Relaxed structures: Ag2CO3

The amount of Se in Ag2CO3 was varied, by putting it in place of one C atom in cells of 48 and 24 atoms. In each cell the atoms and the lattice relaxed.

Se substituting for C in Ag2CO3 (P21/m), 12.5% Se, relaxed in r2SCAN:
48
Lattice="-6.355 0 -4.7591 6.8011 0 -4.9005 0 -9.7298 0" pbc="T T T"
O 0.488 -7.297 -9.506
Ag 1.045 -4.217 -8.721
Ag 1.045 -0.648 -8.721
C 1.02 -7.297 -8.328
O 1.288 -8.405 -7.739
O 1.288 -6.19 -7.739
O -1.944 -8.406 -7.612
O -1.944 -6.188 -7.612
O 2.182 -3.75 -6.667
O -0.77 -3.544 -6.71
O -0.77 -1.321 -6.71
O 2.182 -1.115 -6.667
Se 3.246 -2.432 -6.607
C -3.696 -2.432 -6.113
C -0.536 -2.432 -6.107
Ag -0.378 -9.071 -5.784
Ag 2.774 -8.922 -5.808
Ag 2.774 -5.673 -5.808
Ag -0.378 -5.524 -5.784
Ag -3.838 -9.048 -5.73
Ag -3.838 -5.547 -5.73
O -3.182 -2.432 -4.924
O -0.112 -2.432 -4.886
O 3.691 -2.432 -4.935
O 0.343 -7.297 -4.682
O 3.686 -7.297 -4.653
O -3.036 -7.297 -4.63
Ag -2.166 -4.2 -3.946
Ag 4.235 -4.246 -3.864
Ag 1.127 -4.096 -3.909
Ag 1.127 -0.769 -3.909
Ag -2.166 -0.665 -3.946
Ag 4.235 -0.619 -3.864
C -2.476 -7.297 -3.464
C 0.853 -7.297 -3.479
C 4.169 -7.297 -3.447
O -2.201 -8.411 -2.883
O 1.1 -8.413 -2.9
O -2.201 -6.184 -2.883
O 1.1 -6.182 -2.9
O -0.764 -3.544 -1.978
O -0.764 -1.321 -1.978
O 2.402 -3.544 -1.944
O 2.402 -1.321 -1.944
C -0.497 -2.432 -1.392
Ag -0.732 -9.009 -1.042
Ag -0.732 -5.586 -1.042
O 0.024 -2.432 -0.206

Se substituting for C in Ag2CO3 (P21/m), 12.5% Se, relaxed in PBEsol:
48
Lattice="-6.1584 0 -4.6776 6.8132 0 -5.1137 0 -9.6662 0" pbc="T T T"
O 0.526 -7.25 -9.618
Ag 1.262 -4.211 -8.875
Ag 1.262 -0.622 -8.875
C 1.079 -7.25 -8.442
O 1.351 -8.36 -7.852
O 1.351 -6.139 -7.852
O -1.819 -8.363 -7.674
O -1.819 -6.137 -7.674
O 2.425 -3.743 -6.908
O 2.425 -1.09 -6.908
O -0.528 -3.529 -6.775
Se 3.5 -2.417 -6.819
O -0.528 -1.304 -6.775
C -0.25 -2.417 -6.187
C -3.401 -2.417 -6.12
Ag 2.796 -8.924 -5.891
Ag 2.796 -5.575 -5.891
Ag -0.29 -9.013 -5.846
Ag -0.29 -5.486 -5.846
Ag -3.703 -9.007 -5.705
Ag -3.703 -5.493 -5.705
O 3.946 -2.417 -5.126
O 0.283 -2.417 -5.004
O -2.831 -2.417 -4.948
O 3.525 -7.25 -4.766
O 0.301 -7.25 -4.716
O -3.022 -7.25 -4.601
Ag 4.281 -4.211 -4.006
Ag 4.281 -0.622 -4.006
Ag -2.051 -4.214 -3.946
Ag 1.142 -4.142 -3.942
Ag 1.142 -0.691 -3.942
Ag -2.051 -0.619 -3.946
C 4.074 -7.25 -3.58
C 0.837 -7.25 -3.521
C -2.425 -7.25 -3.446
O -2.135 -8.365 -2.87
O 1.094 -8.365 -2.937
O -2.135 -6.134 -2.87
O 1.094 -6.134 -2.937
O -0.645 -3.531 -1.985
O 2.48 -3.531 -2.024
O -0.645 -1.302 -1.985
O 2.48 -1.302 -2.024
C -0.366 -2.417 -1.399
Ag -0.779 -8.978 -1.003
Ag -0.779 -5.521 -1.003
O 0.18 -2.417 -0.22

Se substituting for C in Ag2CO3 (P21/m), 12.5% Se, relaxed in HSE06 (doubtful: it relaxed to a cell whose proportions differ from the given one's by over 8%):
48
Lattice="-6.6989 0 -4.516 7.778 0 -5.4632 0 -9.74 0" pbc="T T T"
O 1.015 -7.305 -9.81
Ag 1.493 -4.189 -8.914
Ag 1.493 -0.681 -8.914
C 1.465 -7.305 -8.603
O 1.686 -8.409 -8
O 1.686 -6.201 -8
O -1.762 -8.409 -7.753
O -1.762 -6.201 -7.753
O 2.966 -3.742 -7.072
O 2.966 -1.128 -7.072
Se 4.021 -2.435 -6.994
O -0.346 -3.54 -6.843
O -0.346 -1.33 -6.843
C -0.083 -2.435 -6.257
Ag 3.215 -8.972 -6.077
Ag 3.215 -5.638 -6.077
C -3.587 -2.435 -6.087
Ag -0.085 -9.046 -5.996
Ag -0.085 -5.564 -5.996
Ag -3.736 -9.045 -5.761
Ag -3.736 -5.565 -5.761
O 4.512 -2.435 -5.356
O 0.432 -2.435 -5.075
O -2.944 -2.435 -4.967
O 4.017 -7.305 -4.935
O 0.606 -7.305 -4.828
O -3.079 -7.305 -4.6
Ag 4.779 -4.213 -4.145
Ag 4.779 -0.657 -4.145
Ag -2.105 -4.197 -3.917
Ag 1.257 -4.148 -3.949
Ag -2.105 -0.673 -3.917
Ag 1.257 -0.722 -3.949
C 4.636 -7.305 -3.801
C 1.135 -7.305 -3.65
C -2.39 -7.305 -3.507
O 1.395 -8.411 -3.066
O 1.395 -6.199 -3.066
O -2.055 -8.411 -2.966
O -2.055 -6.199 -2.966
O 2.799 -3.541 -2.13
O 2.799 -1.329 -2.13
O -0.69 -3.541 -1.982
O -0.69 -1.329 -1.982
C -0.441 -2.435 -1.39
Ag -0.549 -9.002 -1.146
Ag -0.549 -5.608 -1.146
O 0.058 -2.435 -0.204

Se substituting for C in Ag2CO3 (P21/m), 25% Se, relaxed in r2SCAN:
24
Lattice="-3.2469 0 -4.6774 3.6762 0 -4.6892 0 -9.8471 0" pbc="T T T"
Ag 1.055 -4.324 -8.378
Ag 1.055 -0.6 -8.378
C 1.152 -7.385 -8.046
O 1.388 -8.492 -7.447
O 1.388 -6.278 -7.447
O -0.827 -3.573 -6.468
O -0.827 -1.351 -6.468
O 2.246 -3.784 -6.373
O 2.246 -1.14 -6.373
C -0.53 -2.462 -5.876
Ag -0.576 -9.191 -5.558
Ag -0.576 -5.579 -5.558
O -3.18 -2.462 -4.663
O 0.008 -2.462 -4.71
O -2.984 -7.385 -4.566
O 0.235 -7.385 -4.558
Ag 1.317 -4.227 -3.959
Ag 1.317 -0.697 -3.959
C 0.889 -7.385 -3.433
O 1.204 -8.502 -2.878
O 1.204 -6.268 -2.878
Se -0.359 -2.462 -1.664
Ag -0.632 -9.008 -1.064
Ag -0.632 -5.762 -1.064

Se substituting for C in Ag2CO3 (P21/m), 25% Se, relaxed in PBEsol:
24
Lattice="-3.0611 0 -4.7249 3.6988 0 -4.8987 0 -9.7601 0" pbc="T T T"
O 0.544 -7.32 -9.481
Ag 1.213 -4.281 -8.7
Ag 1.213 -0.599 -8.7
C 1.094 -7.32 -8.301
O 1.365 -8.431 -7.718
O 1.365 -6.21 -7.718
O -0.488 -3.553 -6.574
O -0.488 -1.327 -6.574
C -0.152 -2.44 -6.004
Ag 2.913 -8.987 -5.917
Ag 2.913 -5.654 -5.917
Ag -0.416 -9.112 -5.647
Ag -0.416 -5.528 -5.647
O 0.476 -2.44 -4.875
O -2.8 -2.44 -4.84
O 0.24 -7.32 -4.585
Ag 1.353 -4.266 -3.961
Ag 1.353 -0.614 -3.961
C 0.862 -7.32 -3.433
O 1.158 -8.437 -2.863
O 1.158 -6.203 -2.863
O -1.181 -3.77 -1.946
O -1.181 -1.11 -1.946
Se -0.107 -2.44 -1.833

Se substituting for C in Ag2CO3 (P21/m), 25% Se, relaxed in HSE06 (doubtful: it relaxed to a cell whose proportions differ from the given one's by over 8%):
24
Lattice="-3.4179 0 -4.5447 4.2037 0 -4.788 0 -9.8631 0" pbc="T T T"
Ag 1.403 -4.336 -8.227
Ag 1.403 -0.596 -8.227
C 1.647 -7.397 -8.055
O 1.914 -8.498 -7.468
O 1.914 -6.296 -7.468
O -0.8 -3.573 -6.431
O -0.8 -1.359 -6.431
O 2.732 -3.776 -6.198
O 2.732 -1.155 -6.198
C -0.477 -2.466 -5.85
Ag -0.461 -9.233 -5.574
Ag -0.461 -5.561 -5.574
O 0.122 -2.466 -4.73
O 0.274 -7.397 -4.638
O -3.082 -7.397 -4.437
O -3.219 -2.466 -4.438
Ag 1.603 -4.188 -4.039
Ag 1.603 -0.743 -4.039
C 0.979 -7.397 -3.546
O 1.308 -8.511 -3.012
O 1.308 -6.284 -3.012
Se -0.408 -2.466 -1.489
Ag -0.51 -9.007 -1.122
Ag -0.51 -5.787 -1.122
